Relaxed structures: Ge5SiN8

Biaxial strain was applied to Ge5SiN8 in the (0001) plane. Positive strain is tensile. Indices refer to the conventional cell of the ordered crystal (R-3m). On the cubic axes of the simpler crystal in which Si and Ge aren't told apart, (0001) is of the type {111}. The atoms and the rest of the lattice relaxed, so that the only stress is the imposed one.

Ge5SiN8 (R-3m), -0.8% biaxial strain in the (0001) plane, relaxed in PBEsol (Quantum ESPRESSO):
{"group": "R-3m", "cell": {"a": 5.72, "c": 14.136}, "sites": [["Ge", "6c", 0, 0, 0.3734], ["Ge", "9d", 0, 0.5, 0.5], ["N", "6c", 0, 0, 0.241], ["N", "18h", 0.0275, 0.5138, 0.7491], ["Si", "3a", 0, 0, 0]]}

Ge5SiN8 (R-3m), -1.6% biaxial strain in the (0001) plane, relaxed in PBEsol (Quantum ESPRESSO):
{"group": "R-3m", "cell": {"a": 5.674, "c": 14.172}, "sites": [["Ge", "6c", 0, 0, 0.373], ["Ge", "9d", 0, 0.5, 0.5], ["N", "6c", 0, 0, 0.241], ["N", "18h", 0.0272, 0.5136, 0.7489], ["Si", "3a", 0, 0, 0]]}

Ge5SiN8 (R-3m), -2.4% biaxial strain in the (0001) plane, relaxed in PBEsol (Quantum ESPRESSO):
{"group": "R-3m", "cell": {"a": 5.628, "c": 14.209}, "sites": [["Ge", "6c", 0, 0, 0.3725], ["Ge", "9d", 0, 0.5, 0.5], ["N", "6c", 0, 0, 0.241], ["N", "18h", 0.0269, 0.5135, 0.7488], ["Si", "3a", 0, 0, 0]]}

Ge5SiN8 (R-3m), -2.4% biaxial strain in the (0001) plane, other dimensions held, relaxed in PBEsol (Quantum ESPRESSO):
{"group": "R-3m", "cell": {"a": 5.628, "c": 14.102}, "sites": [["Ge", "6c", 0, 0, 0.3729], ["Ge", "9d", 0, 0.5, 0.5], ["N", "6c", 0, 0, 0.2412], ["N", "18h", 0.0268, 0.5134, 0.7488], ["Si", "3a", 0, 0, 0]]}
